Relaxed structures: YNbO4

Films of YNbO4 with (100) faces were cut to different thicknesses. Each has the bulk's composition, and bare surfaces. Indices refer to the conventional cell of the ordered crystal (P21). The in-plane lattice was held at the bulk's, and all atoms relaxed.

The (100) surface of YNbO4 (P21), 5.2 Å film, relaxed in PBE (Quantum ESPRESSO):
12
Lattice="5.2204 0 0 0 5.4309 0 0 0 17.7478" pbc="T T F"
O 1.563 1.032 6.71
O 1.563 3.641 6.71
Y 0.252 5.052 7.697
Nb 2.132 2.337 7.867
O 3.771 1.084 8.46
O 3.77 3.589 8.46
O 1.16 1.085 9.288
O 1.16 3.589 9.288
Nb 4.743 2.337 9.88
Y 2.862 5.052 10.05
O 4.173 1.032 11.038
O 4.173 3.641 11.038

The (100) surface of YNbO4 (P21), 10.4 Å film, relaxed in PBE (Quantum ESPRESSO):
24
Lattice="5.2204 0 0 0 5.4309 0 0 0 22.9358" pbc="T T F"
O 1.495 3.559 6.618
O 1.793 0.932 6.782
Y 0.247 5.084 7.652
Nb 2.18 2.397 7.848
O 3.805 3.564 8.463
O 3.858 1.118 8.598
O 1.102 1.195 9.229
O 1.181 3.695 9.167
Nb 4.822 2.4 9.96
Y 2.739 5.147 10.048
O 4.403 4.047 10.914
O 3.696 1.521 11.195
O 1.086 2.395 11.741
O 1.793 5.299 12.022
Y 0.129 4.199 12.888
Nb 2.212 1.515 12.976
O 3.712 2.721 13.707
O 3.791 0.22 13.769
O 1.248 2.798 14.338
O 1.195 0.352 14.472
Nb 4.79 1.519 15.088
Y 2.857 4.262 15.284
O 4.403 2.983 16.154
O 4.105 0.357 16.318

The (100) surface of YNbO4 (P21), 15.6 Å film, relaxed in PBE (Quantum ESPRESSO):
36
Lattice="5.2204 0 0 0 5.4309 0 0 0 28.1239" pbc="T T F"
O 1.49 3.556 6.604
O 1.835 0.93 6.782
Y 0.263 5.096 7.643
Nb 2.2 2.41 7.836
O 3.822 3.574 8.443
O 3.883 1.13 8.611
O 1.123 1.211 9.214
O 1.199 3.71 9.155
Nb 4.847 2.414 9.957
Y 2.744 5.165 10.045
O 4.428 4.081 10.884
O 3.708 1.552 11.204
O 1.092 2.399 11.7
O 1.864 5.285 12.053
Y 0.083 4.257 12.876
Nb 2.23 1.557 12.952
O 3.73 2.732 13.745
O 3.832 0.3 13.868
O 1.222 2.858 14.256
O 1.12 0.426 14.379
Nb 4.84 1.601 15.172
Y 2.693 4.332 15.248
O 4.474 3.304 16.071
O 3.703 0.759 16.424
O 1.098 1.606 16.92
O 1.818 4.507 17.24
Y 0.134 3.423 18.078
Nb 2.237 0.744 18.167
O 3.733 1.947 18.91
O 3.809 4.878 18.969
O 1.273 2.028 19.513
O 1.212 5.014 19.681
Nb 4.811 0.747 20.288
Y 2.873 3.493 20.481
O 4.446 2.228 21.342
O 4.101 5.033 21.52
